Trigonal Na2InRhCl6 from first principles

Na2InRhCl6 was built from Na2LiRhCl6 (R3) by replacing Li by In.

How was it computed?
Structure relaxed by HSE06 in our DFT code. Also run on that structure: PBEsol+SOC (VASP). Relaxed separately: r2SCAN (our DFT code) and the machine-learned potential PET-OMat-S+D3(BJ).

Computing times, on virtual CPUs of a shared AMD EPYC server
Method | k-points | One run
HSE06 (our DFT code) | 3×3×3 | 66 s on 2 CPUs
r2SCAN (our DFT code) | 5×5×5 | 2.4 min on 1 CPU
PBEsol+SOC (VASP) | 5×5×5 | not given
r2SCAN+D3(BJ) (our DFT code) | 5×5×5 | 86 s on 1 CPU
mBEEF (VASP) | 5×5×5 | not given
DD-r2SCANH (our DFT code) | 3×3×3 | 2 min on 2 CPUs
PET-OMat-S+D3(BJ) | n/a | under 1 s on 1 CPU
PBEsol+DMFT (w2dynamics) | 6×6×6 | not given
One run is the wall time to compute the 10-atom cell from scratch, at fixed geometry with those k-points, plus any analysis of its bands, orbitals and charges, which differs between methods. One run of DD-r2SCANH (our DFT code) leaves out the run for its permittivity. Semilocal runs correct the energies, forces and stresses of HSE06 (our DFT code) for a coarse k-mesh, and a single run's time leaves them out. DMFT's k-points and times are for primitive cells, which can have fewer atoms, and one run covers its bands and all the iterations of its loop.

The HSE06 k-mesh is coarse, which can put its gap about 0.05 eV off. Bulk Na2InRhCl6 was computed with parallel spins. At its relaxed geometry under PBEsol, the lower of two antiparallel starts ends within 15 meV per magnetic atom, so the true order is left open.

Where are the atoms?
Trigonal, R3 (No. 146, hexagonal axes), with a = 6.703 Å, c = 20.181 Å
In 3a (0, 0, 0.1679)
Na 3a (0, 0, 0.9910), 3a (0, 0, 0.4923)
Cl 9b (0.3258, 0.3118, 0.2346), 9b (0.3122, 0.0160, 0.0920)
Rh 3a (0, 0, 0.8267)

What is known of its stability?
At 0 K, HSE06 finds no imaginary vibration at the zone centre.

What does the calculation predict?
Property | Method and value
Band gap (eV) | HSE06 gives 2.78, r2SCAN gives 1.74, PBEsol+SOC gives 1.14
Formation energy (eV/atom) | HSE06 gives −1.322, r2SCAN gives −1.392, PET-OMat-S+D3(BJ) gives −1.308
Spin moment per atom (μB) | HSE06 gives 0.20, r2SCAN gives 0.20, PBEsol+SOC gives 0.20
Volume per atom (Å³) | HSE06 gives 26.17, r2SCAN gives 25.38, PET-OMat-S+D3(BJ) gives 24.54
Bulk modulus (GPa) | PET-OMat-S+D3(BJ) gives 18
Harmonic-mean electron mass (m_e) | r2SCAN gives 0.811
Shear modulus (GPa) | PET-OMat-S+D3(BJ) gives 9

The hybrid DD-r2SCANH in our DFT code disagrees on the band gap, giving 4.23 eV. Dynamical mean-field theory (PBEsol+DMFT in w2dynamics; U = 4.5 eV and J = 0.67 eV on Rh d; a static U of 4 eV on Cl p) describes the paramagnet at 600 K. Such results depend on U and J, and a gap is typically 0.6 eV off. The paramagnet is an insulator, whose states are 75% Rh d just below the gap and 1% just above. It has a gap of about 2.0 eV and unscreened d moments of up to 1.8 μB.